Crystal record: CuNi2In (Cmcm)

This crystal was built from Cu3Sn (P63/mmc) by replacing Sn by In, then replacing 66.7% of the Cu by Ni in an ordered pattern.

Structure relaxed by r2SCAN in the program VASP. Relaxed separately: the machine-learned potential SevenNet-l3i5.

Computing times, on virtual CPUs of a shared Intel Xeon server
Method | k-points | One run
r2SCAN (VASP) | 7×7×8 | 2.5 min on 12 CPUs
TPSS (VASP) | 7×7×8 | 4.5 min on 6 CPUs
TM (VASP) | 7×7×8 | 5.4 min on 4 CPUs
SevenNet-l3i5 | n/a | under 1 s on 1 CPU
One run is the wall time to compute the 8-atom cell from scratch, at fixed geometry with those k-points, plus any analysis of its bands, orbitals and charges, which differs between methods.

The properties listed below are for a state with no moment on Ni. Optical values are for the mean permittivity over polarisations, from direct transitions, broadened by 0.1 eV or more, and lack excitons, local fields and phonons. They have a k-mesh of their own (10×10×12), which can leave them a few per cent off. Free electrons have Gaussian fillings of 0.2 eV here, and an assumed damping of 0.1 eV. In tests on known metals, the reflectance of orange or red light was typically 5 points off, but up to 30 in coloured ones such as copper and gold. In tests on known crystals, the index and extinction at 193 nm were typically 0.1 off, and at times 0.6. The density of states is a broadened average over interpolated bands, and can be 20% or more from the value at the Fermi level itself.

The crystal is orthorhombic (Cmcm). Its primitive cell in POSCAR format:
CuNi2In
1.0
5.2585 -0.0906 0
-2.7077 4.6899 0
0 0 4.2475
Ni Cu In
4 2 2
Direct
0.8289 0.6793 0.25
0.1711 0.3207 0.75
0.1711 0.8504 0.75
0.8289 0.1496 0.25
0.3056 0.1528 0.25
0.6944 0.8472 0.75
0.316 0.658 0.25
0.684 0.342 0.75

At 0 K, SevenNet-l3i5 finds no imaginary vibration in a supercell of 64 atoms. Its r2SCAN energy of mixing from Cu3In and Ni3In in the P63/mmc structure is −21 meV/atom.

Property | Method and value
Formation energy (eV/atom) | r2SCAN gives −0.069, SevenNet-l3i5 gives −0.082
Volume per atom (Å³) | r2SCAN gives 12.96, SevenNet-l3i5 gives 13.32
Reflectance at 589 nm (%) | r2SCAN gives 57.2
Refractive index at 589 nm | r2SCAN gives 2.39
Extinction coefficient at 193 nm | r2SCAN gives 1.97
Bulk modulus (GPa) | SevenNet-l3i5 gives 141
Density of states within 0.4 eV of E_F (states/eV per atom) | r2SCAN gives 0.54

It has no band gap in r2SCAN, and the states at the Fermi level are mainly Ni d.